Crystal record: RuIrNi2Al5 (Pmm2)

This crystal was built from RuRhCu2Al5 (Pmm2; itself made from Al2Cu by substitution) by replacing Rh by Ir, then replacing Cu by Ni.

PBEsol: plane-wave DFT (VASP), gave the structure
PET-OMat-S: machine-learned potential, relaxed for itself

Computing times, on virtual CPUs of a shared server
Method | k-points | One run
PBEsol (VASP) | 8×8×4 | 3.2 min on 4 CPUs
PET-OMat-S | n/a | under 1 s on 1 CPU
One run is the wall time to compute the 9-atom cell from scratch, at fixed geometry with those k-points, plus any analysis of its bands, orbitals and charges, which differs between methods.

A machine-learned potential finds that this structure, once disturbed, distorts and gains at least 118 meV per atom. The density of states is a broadened average over interpolated bands, and can be 20% or more from the value at the Fermi level itself. Bulk RuIrNi2Al5 was computed with parallel spins. At its relaxed geometry under PBEsol, one antiparallel start ends within 15 meV per magnetic atom, so the true order is left open.

The crystal is orthorhombic (Pmm2). Its primitive cell in extended XYZ format, in Å:
9
Lattice="4.2742 0 0 0 4.1213 0 0 0 7.9994" pbc="T T T"
Al 2.137 0 1.343
Al 0 2.061 1.372
Al 2.137 0 4.125
Al 0 2.061 3.981
Al 0 2.061 6.587
Ni 0 0 2.702
Ni 0 0 5.238
Ru 2.137 0 6.631
Ir 0 0 0.019

At 0 K, PET-OMat-S finds it unstable, with imaginary vibration at the zone centre (down to 143i cm⁻¹).

Property | PBEsol | PET-OMat-S
Formation energy (eV/atom) | −0.236 | −0.271
Spin moment per atom (μB) | 0.10 | n/a
Volume per atom (Å³) | 15.66 | 15.95
Density of states at E_F (states/eV per atom) | 0.73 | n/a

It has no band gap in PBEsol.